Crystal record: PbSiCl6 (P312)

PbSiCl6 was modelled from PbGeI6 (P312; itself made from BiI3 by substitution) by replacing I by Cl, then replacing Ge by Si.

How was it computed?
We optimised the atoms and lattice with plane-wave PBE+D3(BJ) in Quantum ESPRESSO, keeping the symmetry. We then ran G0W0@PBE (VASP) and PBEsol+SOC (VASP) on the result.

Computing times, on virtual CPUs of a shared server
Method | k-points | One run
PBE+D3(BJ) (Quantum ESPRESSO) | 5×5×5 | 3.5 min on 1 CPU
PBEsol+SOC (VASP) | 5×5×5 | not given
r2SCAN (VASP) | 5×5×5 | not given
HSE06@PBE (GPAW) | 3×3×3 | not given
G0W0@PBE (VASP) | 2×2×2 | not given
One run is the wall time to compute the 8-atom cell from scratch, at fixed geometry with those k-points, plus any analysis of its bands, orbitals and charges, which differs between methods.

A machine-learned potential finds that this structure, once disturbed, distorts and gains at least 14 meV per atom. The G0W0@PBE k-mesh misses a band edge, which was reached by a step of 0.10 eV along the PBE+D3(BJ) bands.

Where are the atoms?
{"space_group": "P312 (No. 149)", "abc_angstrom": [6.788, 6.788, 5.968], "angles": [90, 90, 120], "sites": [["Si", "1a", 0, 0, 0], ["Cl", "6l", 0.2702, 0.2616, 0.2217], ["Pb", "1c", 0.3333, 0.6667, 0]]}

Si has 6 Cl at 2.24 Å; Pb has 6 Cl at 2.88 Å.

What does the calculation predict?
Property | Method and value
Band gap (eV) | PBE+D3(BJ) gives 3.37, G0W0@PBE gives 5.56, PBEsol+SOC gives 3.29
Formation energy (eV/atom) | PBE+D3(BJ) gives −1.162
Volume per atom (Å³) | PBE+D3(BJ) gives 29.77
Harmonic-mean electron mass (m_e) | PBE+D3(BJ) gives 1.316, PBEsol+SOC gives 2.207

In PBE+D3(BJ) the gap is indirect; the valence edge is mainly Cl p; the conduction edge is mainly Cl p and Si s.

What is known of its stability?
At 0 K, PBE+D3(BJ) in the program VASP finds it unstable, with imaginary vibration at the zone centre (down to 40i cm⁻¹).